Relaxed structures: MgGa2S2Se2

In MgGa2S2Se2, every Ga atom was replaced by Al or In. Each began in the structure of MgGa2S2Se2, and the atoms and the lattice relaxed within its symmetry.

MgAl2S2Se2 (C2), held on the lattice of MgGa2S2Se2, relaxed in PBEsol (VASP):
{"group": "C2", "cell": {"a": 7.832, "b": 10.4, "c": 5.526, "beta": 133.6}, "sites": [["Al", "2a", 0, 0.9956, 0], ["Al", "2b", 0, 0.753, 0.5], ["Mg", "2b", 0, 0.2582, 0.5], ["S", "4c", 0.2255, 0.8827, 0.4847], ["Se", "4c", 0.2276, 0.6138, 0.9777]]}
